Relaxed structures: Zr2Mo2C3

In Zr2Mo2C3, one C atom in 15 (next to 3 Mo and 3 Zr) was replaced by B or Cl. All runs used one cell of 35 atoms, in which the atoms and the lattice relaxed.

Zr2Mo2C3 (P-1), relaxed in r2SCAN:
{"group": "P-1", "cell": {"a": 3.205, "b": 5.487, "c": 5.733, "alpha": 72.72, "beta": 73.78, "gamma": 89.99}, "sites": [["C", "1a", 0, 0, 0], ["C", "2i", 0.2474, 0.7477, 0.5054], ["Mo", "2i", 0.1488, 0.3415, 0.7025], ["Zr", "2i", 0.3845, 0.1552, 0.2303]]}

Zr2Mo2C3 (P-1), relaxed in PBEsol:
{"group": "P-1", "cell": {"a": 3.176, "b": 5.446, "c": 5.674, "alpha": 106.77, "beta": 106.24, "gamma": 90.0}, "sites": [["C", "1a", 0, 0, 0], ["C", "2i", 0.2479, 0.7479, 0.4958], ["Mo", "2i", 0.1478, 0.3435, 0.2954], ["Zr", "2i", 0.3841, 0.1535, 0.7686]]}

Zr2Mo2C3 (P-1), relaxed in HSE06:
{"group": "P-1", "cell": {"a": 3.181, "b": 5.47, "c": 5.705, "alpha": 72.36, "beta": 73.83, "gamma": 89.99}, "sites": [["C", "1a", 0, 0, 0], ["C", "2i", 0.247, 0.7478, 0.5061], ["Mo", "2i", 0.1493, 0.3414, 0.7013], ["Zr", "2i", 0.3843, 0.1547, 0.2308]]}

Zr2Mo2C3 (P-1), relaxed in HISS:
{"group": "P-1", "cell": {"a": 3.176, "b": 5.455, "c": 5.695, "alpha": 72.13, "beta": 73.82, "gamma": 89.98}, "sites": [["C", "1a", 0, 0, 0], ["C", "2i", 0.2471, 0.7479, 0.506], ["Mo", "2i", 0.1497, 0.3415, 0.7002], ["Zr", "2i", 0.3847, 0.1555, 0.2302]]}

B substituting for C (next to 3 Mo and 3 Zr) in Zr2Mo2C3 (P-1), 1 in 15, relaxed in r2SCAN:
35
Lattice="-5.502 4.825 -0.0187 -3.8393 -4.827 -5.2378 -1.6655 -6.4346 5.2181" pbc="T T T"
Zr -5.368 -3.223 -4.445
C -6.988 -1.603 -3.927
Mo -8.272 -3.215 -3.461
Mo -8.286 0 -3.493
Mo -6.564 -4.834 -1.809
Mo -6.536 -1.647 -1.813
Mo -6.538 1.644 -1.813
B -7.833 -0.004 -1.371
C -7.863 -6.432 -1.348
C -7.854 -3.221 -1.35
C -2.353 -1.609 -1.332
Zr -4 -6.455 -0.807
Zr -9.482 -4.828 -0.847
Zr -3.994 -3.204 -0.805
Zr -3.981 0.005 -0.812
C -5.51 -8.049 -0.019
C -5.51 -4.83 -0.017
C -5.498 -1.612 -0.009
C -5.497 1.615 -0.015
Zr -7.038 -6.436 0.782
Zr -7.037 -3.217 0.776
Zr -1.525 -1.61 0.791
Zr -7.009 -0.001 0.82
C -3.156 -6.441 1.315
C -8.656 -4.828 1.293
C -3.145 -3.217 1.318
C -3.145 0 1.313
Mo -4.453 -8.05 1.774
Mo -4.438 -4.827 1.763
Mo -4.432 -1.608 1.777
Mo -2.739 -6.427 3.424
Mo -2.739 -3.219 3.43
C -4.029 -4.827 3.886
Zr -5.64 -3.216 4.395
C -1.674 -6.433 5.203

B substituting for C (next to 3 Mo and 3 Zr) in Zr2Mo2C3 (P-1), 1 in 15, relaxed in PBEsol:
35
Lattice="-5.4465 4.7799 -0.0388 -3.8194 -4.7814 -5.2254 -1.6301 -6.3751 5.1873" pbc="T T T"
Zr -5.333 -3.192 -4.449
C -6.937 -1.588 -3.934
Mo -8.216 -3.184 -3.464
Mo -8.23 0 -3.498
Mo -6.49 -4.788 -1.834
Mo -6.461 -1.633 -1.839
Mo -6.463 1.631 -1.839
C -7.782 -6.373 -1.367
C -7.774 -3.191 -1.369
B -7.755 -0.004 -1.387
C -2.33 -1.595 -1.331
Zr -9.386 -4.783 -0.869
Zr -3.962 -6.397 -0.811
Zr -3.956 -3.172 -0.809
Zr -3.941 0.005 -0.815
C -5.455 -7.974 -0.037
C -5.453 -4.784 -0.036
C -5.444 -1.596 -0.028
C -5.443 1.599 -0.035
Zr -6.968 -6.376 0.747
Zr -6.966 -3.186 0.741
Zr -1.51 -1.595 0.775
Zr -6.937 0 0.788
C -3.124 -6.38 1.294
C -8.569 -4.783 1.254
C -3.113 -3.187 1.297
C -3.115 0 1.293
Mo -4.4 -4.781 1.748
Mo -4.415 -7.975 1.76
Mo -4.395 -1.593 1.763
Mo -2.685 -6.369 3.388
Mo -2.684 -3.19 3.394
C -3.969 -4.783 3.854
Zr -5.564 -3.187 4.361
C -1.638 -6.374 5.172

B substituting for C (next to 3 Mo and 3 Zr) in Zr2Mo2C3 (P-1), 1 in 15, relaxed in HSE06:
35
Lattice="-5.485 4.7879 -0.0051 -3.8146 -4.7898 -5.1948 -1.6727 -6.3846 5.1881" pbc="T T T"
Zr -5.343 -3.198 -4.405
C -6.953 -1.59 -3.883
Mo -8.25 0 -3.455
Mo -8.232 -3.188 -3.419
Mo -6.544 -4.797 -1.78
Mo -6.514 -1.636 -1.782
Mo -6.518 1.634 -1.782
C -7.839 -6.382 -1.321
C -7.829 -3.197 -1.323
C -2.346 -1.596 -1.318
B -7.806 -0.005 -1.344
Zr -3.986 -6.407 -0.792
Zr -9.448 -4.791 -0.819
Zr -3.978 -3.178 -0.787
Zr -3.965 0.007 -0.797
C -5.494 -7.987 -0.007
C -5.492 -4.793 -0.004
C -5.48 -1.599 0.005
C -5.48 1.604 -0.001
Zr -7.022 -6.385 0.795
Zr -7.02 -3.192 0.787
Zr -1.522 -1.597 0.788
Zr -6.988 -0.001 0.836
C -3.146 -6.391 1.315
C -8.629 -4.79 1.306
C -3.133 -3.193 1.317
C -3.134 0.001 1.313
Mo -4.44 -7.989 1.77
Mo -4.421 -4.79 1.757
Mo -4.414 -1.595 1.773
Mo -2.745 -6.377 3.41
Mo -2.745 -3.193 3.416
C -4.03 -4.789 3.868
Zr -5.629 -3.19 4.38
C -1.682 -6.382 5.173

B substituting for C (next to 3 Mo and 3 Zr) in Zr2Mo2C3 (P-1), 1 in 15, relaxed in HISS:
35
Lattice="-5.4744 4.779 0.0006 -3.8018 -4.7809 -5.1716 -1.674 -6.3718 5.1692" pbc="T T T"
Zr -5.327 -3.192 -4.381
C -6.937 -1.586 -3.861
Mo -8.209 -3.183 -3.399
Mo -8.229 0 -3.434
Mo -6.532 -4.787 -1.767
Mo -6.501 -1.631 -1.77
Mo -6.506 1.631 -1.769
C -7.821 -6.369 -1.31
C -7.811 -3.19 -1.312
C -2.338 -1.593 -1.312
B -7.786 -0.004 -1.334
Zr -3.977 -6.394 -0.788
Zr -9.43 -4.781 -0.811
Zr -3.969 -3.173 -0.783
Zr -3.958 0.006 -0.793
C -5.483 -7.97 -0.003
C -5.482 -4.784 0.001
C -5.468 -1.596 0.011
C -5.469 1.601 0.004
Zr -7.008 -6.372 0.802
Zr -7.006 -3.186 0.792
Zr -1.519 -1.594 0.789
Zr -6.974 -0.001 0.842
C -3.143 -6.379 1.314
C -8.614 -4.78 1.31
C -3.13 -3.187 1.317
C -3.13 0 1.312
Mo -4.431 -7.974 1.767
Mo -4.413 -4.782 1.754
Mo -4.404 -1.591 1.771
Mo -2.746 -6.364 3.4
Mo -2.746 -3.186 3.405
C -4.024 -4.779 3.856
Zr -5.622 -3.183 4.366
C -1.684 -6.369 5.154

Cl substituting for C (next to 3 Mo and 3 Zr) in Zr2Mo2C3 (P-1), 1 in 15, relaxed in r2SCAN:
35
Lattice="-5.5297 4.847 0.0357 -3.8086 -4.8512 -5.2316 -1.7276 -6.4659 5.266" pbc="T T T"
Zr -5.34 -3.231 -4.414
C -6.937 -1.631 -3.915
Mo -8.233 -0.015 -3.536
Mo -8.261 -3.247 -3.418
Mo -6.594 -4.844 -1.757
Mo -6.53 -1.805 -1.805
Mo -6.515 1.808 -1.792
C -7.892 -6.467 -1.286
C -7.925 -3.266 -1.279
C -2.401 -1.596 -1.305
Cl -7.925 0.007 -1.182
Zr -4.117 -6.589 -0.768
Zr -9.52 -4.868 -0.796
Zr -4.138 -3.108 -0.774
Zr -3.984 0.022 -0.766
C -5.562 -8.114 0.046
C -5.524 -4.849 0.029
C -5.532 1.626 0.035
C -5.56 -1.587 0.066
Zr -7.09 -6.461 0.821
Zr -1.551 -1.63 0.826
Zr -7.092 -3.228 0.869
Zr -6.952 -0.005 1.143
C -3.168 -6.449 1.326
C -3.153 -3.264 1.335
C -3.159 -0.008 1.346
C -8.683 -4.825 1.354
Mo -4.471 -8.086 1.819
Mo -4.453 -4.843 1.797
Mo -4.434 -1.613 1.847
Mo -2.808 -6.463 3.474
Mo -2.803 -3.253 3.479
C -4.105 -4.854 3.943
Zr -5.724 -3.251 4.445
C -7.243 -1.626 5.286

Cl substituting for C (next to 3 Mo and 3 Zr) in Zr2Mo2C3 (P-1), 1 in 15, relaxed in PBEsol:
35
Lattice="-5.4754 4.8004 0.0137 -3.7908 -4.8033 -5.2198 -1.6892 -6.4029 5.2329" pbc="T T T"
Zr -5.307 -3.205 -4.42
C -6.89 -1.618 -3.925
Mo -8.174 -0.012 -3.526
Mo -8.202 -3.21 -3.429
Mo -6.525 -4.796 -1.781
Mo -6.464 -1.76 -1.825
Mo -6.457 1.764 -1.817
C -7.816 -6.405 -1.308
C -7.844 -3.233 -1.307
C -2.375 -1.578 -1.31
Cl -7.833 0.007 -1.204
Zr -4.065 -6.512 -0.774
Zr -9.429 -4.819 -0.817
Zr -4.078 -3.091 -0.775
Zr -3.95 0.019 -0.776
C -5.504 -8.034 0.02
C -5.474 -4.8 0.008
C -5.501 -1.572 0.042
C -5.476 1.61 0.015
Zr -7.013 -6.399 0.787
Zr -7.019 -3.195 0.824
Zr -1.532 -1.61 0.809
Zr -6.892 -0.001 1.083
C -3.138 -6.387 1.31
C -8.598 -4.775 1.31
C -3.123 -3.227 1.318
C -3.129 -0.006 1.326
Mo -4.435 -8.003 1.797
Mo -4.422 -4.797 1.785
Mo -4.399 -1.6 1.821
Mo -2.752 -6.404 3.441
Mo -2.75 -3.219 3.443
C -4.042 -4.806 3.909
Zr -5.644 -3.216 4.414
C -7.154 -1.61 5.232

Cl substituting for C (next to 3 Mo and 3 Zr) in Zr2Mo2C3 (P-1), 1 in 15, relaxed in HSE06:
35
Lattice="-5.4963 4.8108 0.0702 -3.7539 -4.8164 -5.1913 -1.752 -6.4199 5.2616" pbc="T T T"
Zr -5.28 -3.204 -4.372
C -6.855 -1.622 -3.869
Mo -8.133 -0.017 -3.456
Mo -8.179 -3.224 -3.347
Mo -6.528 -1.772 -1.76
Mo -6.555 -4.809 -1.706
Mo -6.498 1.775 -1.746
C -2.392 -1.581 -1.283
C -7.845 -6.425 -1.229
C -7.883 -3.253 -1.216
Cl -7.897 0.01 -1.131
Zr -4.083 -6.548 -0.729
Zr -9.459 -4.841 -0.728
Zr -4.113 -3.075 -0.735
Zr -3.96 0.025 -0.737
C -5.528 -8.061 0.082
C -5.49 -4.811 0.063
C -5.533 -1.573 0.097
C -5.5 1.616 0.073
Zr -1.545 -1.616 0.825
Zr -7.052 -6.42 0.858
Zr -7.049 -3.207 0.902
Zr -6.914 -0.008 1.167
C -3.147 -6.404 1.345
C -3.133 -3.243 1.344
C -8.622 -4.791 1.4
C -3.142 -0.004 1.361
Mo -4.437 -8.033 1.842
Mo -4.425 -4.807 1.816
Mo -4.403 -1.602 1.873
Mo -2.83 -6.421 3.484
Mo -2.813 -3.229 3.479
C -4.113 -4.817 3.96
Zr -5.719 -3.233 4.474
C -7.23 -1.619 5.321

Cl substituting for C (next to 3 Mo and 3 Zr) in Zr2Mo2C3 (P-1), 1 in 15, relaxed in HISS:
35
Lattice="-5.478 4.8045 0.0959 -3.7183 -4.8118 -5.1665 -1.7723 -6.4131 5.2626" pbc="T T T"
Zr -5.236 -3.204 -4.345
C -6.802 -1.623 -3.843
Mo -8.058 -0.02 -3.4
Mo -8.117 -3.232 -3.295
Mo -6.541 -4.806 -1.675
Mo -6.53 -1.767 -1.748
Mo -6.488 1.774 -1.726
C -2.384 -1.579 -1.263
C -7.821 -6.42 -1.186
C -7.861 -3.253 -1.169
Cl -7.889 0.01 -1.087
Zr -4.08 -6.548 -0.704
Zr -9.43 -4.84 -0.682
Zr -4.113 -3.06 -0.708
Zr -3.949 0.025 -0.718
C -5.512 -8.054 0.111
C -5.472 -4.806 0.087
C -5.523 -1.566 0.12
C -5.485 1.612 0.1
C -10.942 -6.433 0.188
Zr -1.54 -1.617 0.828
Zr -7.028 -6.417 0.885
Zr -7.023 -3.2 0.93
Zr -6.885 -0.01 1.211
C -3.14 -6.393 1.355
C -8.588 -4.782 1.434
C -3.126 -3.244 1.35
C -3.129 -0.007 1.369
Mo -4.411 -4.8 1.834
Mo -4.416 -8.022 1.869
Mo -4.384 -1.6 1.902
Mo -2.849 -6.415 3.489
Mo -2.829 -3.225 3.477
C -4.124 -4.814 3.976
Zr -5.727 -3.233 4.489
